MoCr4Mg (F-43m)

This crystal was built from WCr4Al (F-43m) by replacing W by Mo, then replacing Al by Mg.

Method
Structure relaxed by r2SCAN in a DFT program. Relaxed separately: the hybrid HSE06, PBEsol and the machine-learned potential PET-OMat-S.

Computing times, on virtual CPUs of a shared Intel Xeon server
Method | k-points | One run
r2SCAN | 9×9×9 | 54 s on 1 CPU
PBEsol | 9×9×9 | 31 s on 1 CPU
r2SCAN+rVV10 | 9×9×9 | 60 s on 2 CPUs
HSE06 | 7×7×7 | 83 s on 4 CPUs
PET-OMat-S | n/a | under 1 s on 1 CPU
PBEsol+DMFT (w2dynamics) | 16×16×16 | not given
One run is the wall time to compute the 6-atom cell from scratch, at fixed geometry with those k-points, plus any analysis of its bands, orbitals and charges, which differs between methods. DMFT's k-points and times are for primitive cells, which can have fewer atoms, and one run covers its bands and all the iterations of its loop.

The properties listed below are for a state with no moment on Cr. HSE06 tends to make a metal's bands too wide and its moments too large, so a GGA is often nearer to measurement. The density of states is a broadened average over interpolated bands, and can be 20% or more from the value at the Fermi level itself.

Structure
data_MoCr4Mg
_symmetry_space_group_name_H-M 'F-43m'
_symmetry_Int_Tables_number 216
_cell_length_a 6.799
_cell_length_b 6.799
_cell_length_c 6.799
_cell_angle_alpha 90
_cell_angle_beta 90
_cell_angle_gamma 90
loop_
_atom_site_label
_atom_site_fract_x
_atom_site_fract_y
_atom_site_fract_z
Mg1 0.25 0.25 0.25
Cr1 0.1242 0.1242 0.6242
Mo1 0 0 0

Stability
At 0 K, PBEsol finds no imaginary vibration at the zone centre. In r2SCAN it is unstable against its elements.

Properties
Property | r2SCAN | HSE06 | PBEsol | PET-OMat-S
Formation energy (eV/atom) | 0.371 | 0.934 | 0.172 | 0.169
Volume per atom (Å³) | 13.09 | 12.82 | 12.89 | 13.36
Bulk modulus (GPa) | 213 | 228 | 216 | 188
Density of states at E_F (states/eV per atom) | 0.42 | 0.30 | 0.46 | n/a
Shear modulus (GPa) | 95 | 93 | 97 | 88
Debye temperature from elasticity (K) | 522 | 517 | 528 | 505
Highest phonon at Γ (cm⁻¹) | n/a | 376 | 408 | 369

It has no band gap in r2SCAN, and the states at the Fermi level are mainly Cr d. It has none in HSE06 either. Dynamical mean-field theory (PBEsol+DMFT in w2dynamics; U = 4.5 eV and J = 0.7 eV on Cr d; U = 3.2 eV and J = 0.53 eV on Mo d) describes the paramagnet at 600 K. Such results depend on U and J. The paramagnet is a Fermi liquid. It has a mass enhancement of 1.3 and no large unscreened d moment.